Computed properties of Ti2Nb2MoC5 (R-3m)

This crystal was derived from Ta2Nb2MoC5 (R-3m; itself made from TaC by substitution) by replacing Ta by Ti.

How was it computed?
We optimised the atoms and lattice with plane-wave PBE in VASP, keeping the symmetry. For comparison we relaxed it with the machine-learned potential MACE-MPA-0.

Computing times, on virtual CPUs of a shared server
Method | k-points | One run
PBE (VASP) | 12×12×12 | 3.5 min on 4 CPUs
r2SCAN+rVV10 (VASP) | 12×12×12 | 5.4 min on 16 CPUs
MACE-MPA-0 | n/a | under 1 s on 1 CPU
One run is the wall time to compute the 10-atom cell from scratch, at fixed geometry with those k-points, plus any analysis of its bands, orbitals and charges, which differs between methods.

A machine-learned potential finds that this structure, once disturbed, distorts and gains at least 6 meV per atom. The density of states is a broadened average over interpolated bands, and can be 20% or more from the value at the Fermi level itself. The formation energy's elemental references include diamond-cubic C.

Where are the atoms?
The crystal is trigonal (R-3m). Its primitive cell in extended XYZ format, in Å:
10
Lattice="-1.5589 -2.7002 0 1.5589 -2.7002 0 0 1.8001 12.6749" pbc="T T T"
C 0 -1.8 10.182
C 0 0 0
C 0 -1.8 2.493
C 0 -3.6 5.08
C 0 0 7.595
Nb 0 -3.6 8.896
Nb 0 0 3.779
Mo 0 -1.8 6.337
Ti 0 0 11.451
Ti 0 -3.6 1.224

What does the calculation predict?
Property | Method and value
Formation energy (eV/atom) | PBE gives −0.600, MACE-MPA-0 gives −0.541
Volume per atom (Å³) | PBE gives 10.67, MACE-MPA-0 gives 10.73
Bulk modulus (GPa) | MACE-MPA-0 gives 302
Density of states at E_F (states/eV per atom) | PBE gives 0.34

It has no band gap in PBE, and the states at the Fermi level are mainly Nb d, Mo d and Ti d.

What is known of its stability?
At 0 K, MACE-MPA-0 finds a vibration that is very soft or unstable.